Relaxed structures: AgAlO2

The amount of In in AgAlO2 was varied, by putting it in place of one Ag atom in cells of 32 and 16 atoms. In each cell the atoms and the lattice relaxed.

AgAlO2 (P63/mmc), relaxed in optPBE-vdW (VASP):
{"group": "P6_3/mmc", "cell": {"a": 2.918, "c": 12.387}, "sites": [["Ag", "2c", "1/3", "2/3", 0.25], ["Al", "2a", 0, 0, 0], ["O", "4f", "1/3", "2/3", 0.0776]]}

AgAlO2 (P63/mmc), relaxed in HSE12s (VASP):
{"group": "P6_3/mmc", "cell": {"a": 2.873, "c": 12.166}, "sites": [["Ag", "2c", "1/3", "2/3", 0.25], ["Al", "2a", 0, 0, 0], ["O", "4f", "1/3", "2/3", 0.0779]]}

In substituting for Ag in AgAlO2 (P63/mmc), 12.5% In, relaxed in r2SCAN (VASP):
{"group": "P-6m2", "cell": {"a": 5.761, "c": 12.406}, "sites": [["Ag", "1f", "2/3", "1/3", 0.5], ["Ag", "3j", 0.5001, 0.0002, 0], ["Ag", "3k", 0.1673, 0.3347, 0.5], ["Al", "2h", "1/3", "2/3", 0.2517], ["Al", "6n", 0.3324, 0.1662, 0.2534], ["In", "1a", 0, 0, 0], ["O", "2g", 0, 0, 0.1813], ["O", "2i", "2/3", "1/3", 0.3287], ["O", "6n", 0, 0.5, 0.1737], ["O", "6n", 0.1683, 0.3367, 0.33]]}

In substituting for Ag in AgAlO2 (P63/mmc), 12.5% In, relaxed in PBEsol (VASP):
{"group": "P-6m2", "cell": {"a": 5.766, "c": 12.341}, "sites": [["Ag", "1f", "2/3", "1/3", 0.5], ["Ag", "3j", 0.5002, 0.0003, 0], ["Ag", "3k", 0.1675, 0.335, 0.5], ["Al", "2h", "1/3", "2/3", 0.2516], ["Al", "6n", 0.3324, 0.1662, 0.2536], ["In", "1a", 0, 0, 0], ["O", "2g", 0, 0, 0.1814], ["O", "2i", "2/3", "1/3", 0.3296], ["O", "6n", 0.1685, 0.337, 0.3309], ["O", "6n", 0.5, 0.0001, 0.1729]]}

In substituting for Ag in AgAlO2 (P63/mmc), 12.5% In, relaxed in optPBE-vdW (VASP):
{"group": "P-6m2", "cell": {"a": 5.838, "c": 12.548}, "sites": [["Ag", "1f", "2/3", "1/3", 0.5], ["Ag", "3j", 0.5001, 0.0002, 0], ["Ag", "3k", 0.1674, 0.3348, 0.5], ["Al", "2h", "1/3", "2/3", 0.2518], ["Al", "6n", 0.3323, 0.1661, 0.2535], ["In", "1a", 0, 0, 0], ["O", "2g", 0, 0, 0.1817], ["O", "2i", "2/3", "1/3", 0.3285], ["O", "6n", 0.0001, 0.5, 0.174], ["O", "6n", 0.1684, 0.3367, 0.3299]]}

In substituting for Ag in AgAlO2 (P63/mmc), 12.5% In, relaxed in HSE06 (VASP):
{"group": "P-6m2", "cell": {"a": 5.779, "c": 12.371}, "sites": [["Ag", "1f", "2/3", "1/3", 0.5], ["Ag", "3j", 0.5001, 0.0002, 0], ["Ag", "3k", 0.1673, 0.3347, 0.5], ["Al", "2h", "1/3", "2/3", 0.2518], ["Al", "6n", 0.3325, 0.1662, 0.2536], ["In", "1a", 0, 0, 0], ["O", "2g", 0, 0, 0.1818], ["O", "2i", "2/3", "1/3", 0.329], ["O", "6n", 0, 0.5, 0.1735], ["O", "6n", 0.1685, 0.337, 0.3303]]}

In substituting for Ag in AgAlO2 (P63/mmc), 12.5% In, relaxed in HSE12s (VASP):
{"group": "P-6m2", "cell": {"a": 5.747, "c": 12.316}, "sites": [["Ag", "1f", "2/3", "1/3", 0.5], ["Ag", "3j", 0.5001, 0.0002, 0], ["Ag", "3k", 0.1673, 0.3346, 0.5], ["Al", "2h", "1/3", "2/3", 0.2518], ["Al", "6n", 0.3325, 0.1663, 0.2535], ["In", "1a", 0, 0, 0], ["O", "2g", 0, 0, 0.1817], ["O", "2i", "2/3", "1/3", 0.3288], ["O", "6n", 0, 0.5, 0.1737], ["O", "6n", 0.1685, 0.3369, 0.3301]]}

In substituting for Ag in AgAlO2 (P63/mmc), 25% In, relaxed in r2SCAN (VASP):
16
Lattice="2.8843 0 0 -1.4422 2.4979 0 0 0 24.8284" pbc="T T T"
O 0 1.665 0.839
In 0 1.665 3.104
O 0 1.665 5.368
Al 0 0 6.335
O 1.442 0.833 7.283
Ag 1.442 0.833 9.394
O 1.442 0.833 11.503
Al 0 0 12.456
O 0 1.665 13.408
Ag 0 1.665 15.518
O 0 1.665 17.627
Al 0 0 18.58
O 1.442 0.833 19.532
Ag 1.442 0.833 21.641
O 1.442 0.833 23.752
Al 0 0 24.701

In substituting for Ag in AgAlO2 (P63/mmc), 25% In, relaxed in PBEsol (VASP):
16
Lattice="2.8872 0 0 -1.4436 2.5004 0 0 0 24.7124" pbc="T T T"
O 0 1.667 0.832
In 0 1.667 3.089
O 0 1.667 5.346
Al 0 0 6.316
O 1.444 0.833 7.268
Ag 1.444 0.833 9.357
O 1.444 0.833 11.446
Al 0 0 12.402
O 0 1.667 13.357
Ag 0 1.667 15.445
O 0 1.667 17.533
Al 0 0 18.489
O 1.444 0.833 19.445
Ag 1.444 0.833 21.533
O 1.444 0.833 23.622
Al 0 0 24.574

In substituting for Ag in AgAlO2 (P63/mmc), 25% In, relaxed in optPBE-vdW (VASP):
16
Lattice="2.9228 0 0 -1.4614 2.5312 0 0 0 25.1154" pbc="T T T"
O 0 1.687 0.842
In 0 1.687 3.139
O 0 1.687 5.437
Al 0 0 6.412
O 1.461 0.844 7.368
Ag 1.461 0.844 9.505
O 1.461 0.844 11.641
Al 0 0 12.601
O 0 1.687 13.562
Ag 0 1.687 15.697
O 0 1.687 17.833
Al 0 0 18.793
O 1.461 0.844 19.753
Ag 1.461 0.844 21.889
O 1.461 0.844 24.026
Al 0 0 24.983

In substituting for Ag in AgAlO2 (P63/mmc), 25% In, relaxed in HSE06 (VASP):
16
Lattice="2.8901 0 0 -1.445 2.5029 0 0 0 24.7588" pbc="T T T"
O 0 1.669 0.84
In 0 1.669 3.095
O 0 1.669 5.35
Al 0 0 6.315
O 1.445 0.834 7.265
Ag 1.445 0.834 9.367
O 1.445 0.834 11.468
Al 0 0 12.421
O 0 1.669 13.373
Ag 0 1.669 15.474
O 0 1.669 17.575
Al 0 0 18.528
O 1.445 0.834 19.481
Ag 1.445 0.834 21.582
O 1.445 0.834 23.684
Al 0 0 24.634

In substituting for Ag in AgAlO2 (P63/mmc), 25% In, relaxed in HSE12s (VASP):
16
Lattice="2.8744 0 0 -1.4372 2.4893 0 0 0 24.646" pbc="T T T"
O 0 1.66 0.836
In 0 1.66 3.081
O 0 1.66 5.326
Al 0 0 6.284
O 1.437 0.83 7.228
Ag 1.437 0.83 9.323
O 1.437 0.83 11.416
Al 0 0 12.363
O 0 1.66 13.31
Ag 0 1.66 15.404
O 0 1.66 17.497
Al 0 0 18.444
O 1.437 0.83 19.391
Ag 1.437 0.83 21.485
O 1.437 0.83 23.579
Al 0 0 24.523
